Computed properties of VPBr (P-6m2)

This crystal was built from TaPBr (P-6m2; itself made from MoS2 by substitution) by replacing Ta by V.

Structure relaxed by PBE+D3(BJ) in the program VASP. Also run on that structure: r2SCAN (GPAW).

Computing times, on virtual CPUs of a shared server
Method | k-points | One run
PBE+D3(BJ) (VASP) | 13×13×3 | not given
r2SCAN (GPAW) | 13×13×3 | 5.1 min on 2 CPUs
One run is the wall time to compute the 6-atom cell from scratch, at fixed geometry with those k-points, plus any analysis of its bands, orbitals and charges, which differs between methods.

The density of states is a broadened average over interpolated bands, and can be 20% or more from the value at the Fermi level itself. The orbitals' densities at the program's own Fermi level add up to more than the PBE+D3(BJ) density of states. Two such values in three are over 10% too low, and some by half. The formation energy's elemental references include the Br2 molecule and orthorhombic P.

Property | PBE+D3(BJ) | r2SCAN
Formation energy (eV/atom) | −0.297 | n/a
Volume per atom (Å³) | 17.40 | n/a
Density of states at E_F (states/eV per atom) | 0.61 | 0.54

It has no band gap in PBE+D3(BJ), and the states at the Fermi level are mainly V d. Local-orbital LDA in the program SIESTA disagrees on the formation energy, giving −0.483 eV/atom.

At 0 K, local-orbital LDA in the program SIESTA finds no imaginary vibration at the zone centre.

The crystal is hexagonal (P-6m2). Its primitive cell in fractional coordinates:
a, b, c = 3.163, 3.163, 12.05 Å; α, β, γ = 90°, 90°, 120°
P 0.3333 0.6667 0.1273
P 0.3333 0.6667 0.8727
Br 0.6667 0.3333 0.3569
Br 0.6667 0.3333 0.6431
V 0.6667 0.3333 0
V 0.3333 0.6667 0.5